Relaxed structures: Co2AlSi2

Superlattices of Co2AlSi2 and Ni2AlSi2 were built with (11-20) interfaces. Each has n planes of Co and then n of Ni, and n was varied. Each stands free: its atoms and lattice relaxed, so the two kinds of layer share one in-plane lattice. The two pure crystals are given unstrained, in the same structure.

CoNiAlSi2 (P2/m), 1 + 1 superlattice, relaxed in PBEsol:
{"group": "P2/m", "cell": {"a": 4.563, "b": 3.937, "c": 6.825, "beta": 90.13}, "sites": [["Al", "1a", 0, 0, 0], ["Al", "1f", 0, 0.5, 0.5], ["Co", "2n", 0.1586, 0.5, 0.8316], ["Ni", "2m", 0.1622, 0, 0.3348], ["Si", "2m", 0.3471, 0, 0.6732], ["Si", "2n", 0.3497, 0.5, 0.1602]]}

CoNiAlSi2 (P2/c), 2 + 2 superlattice, relaxed in PBEsol:
{"group": "P2/c", "cell": {"a": 4.558, "b": 7.89, "c": 6.824, "beta": 90.08}, "sites": [["Al", "2e", 0, 0.1283, 0.25], ["Al", "2e", 0, 0.3773, 0.75], ["Co", "4g", 0.1608, 0.3727, 0.4192], ["Ni", "4g", 0.1587, 0.1221, 0.9147], ["Si", "4g", 0.347, 0.3831, 0.0889], ["Si", "4g", 0.3509, 0.1315, 0.5796]]}

Ni2AlSi2 (P-3m1), relaxed in PBEsol:
{"group": "P-3m1", "cell": {"a": 3.937, "c": 4.657}, "sites": [["Al", "1a", 0, 0, 0], ["Ni", "2d", "1/3", "2/3", 0.1743], ["Si", "2d", "1/3", "2/3", 0.6572]]}
